Relaxed structures: NiFe

Biaxial strain was applied to NiFe in the (110) plane. Positive strain is tensile. The atoms and the rest of the lattice relaxed, so that the only stress is the imposed one.

NiFe (P4/mmm), +1% biaxial strain in the (110) plane, spin-polarized, relaxed in PBEsol:
{"group": "Cmmm", "cell": {"a": 3.443, "b": 3.524, "c": 3.57}, "sites": [["Fe", "2a", 0, 0, 0], ["Ni", "2c", 0, 0.5, 0.5]]}

NiFe (P4/mmm), +2% biaxial strain in the (110) plane, spin-polarized, relaxed in PBEsol:
{"group": "Cmmm", "cell": {"a": 3.396, "b": 3.559, "c": 3.605}, "sites": [["Fe", "2a", 0, 0, 0], ["Ni", "2c", 0, 0.5, 0.5]]}

NiFe (P4/mmm), +3% biaxial strain in the (110) plane, spin-polarized, relaxed in PBEsol:
{"group": "Cmmm", "cell": {"a": 3.348, "b": 3.594, "c": 3.64}, "sites": [["Fe", "2a", 0, 0, 0], ["Ni", "2c", 0, 0.5, 0.5]]}

NiFe (P4/mmm), +3% biaxial strain in the (110) plane, other dimensions held, spin-polarized, relaxed in PBEsol:
{"group": "Cmmm", "cell": {"a": 3.489, "b": 3.594, "c": 3.64}, "sites": [["Fe", "2a", 0, 0, 0], ["Ni", "2c", 0, 0.5, 0.5]]}
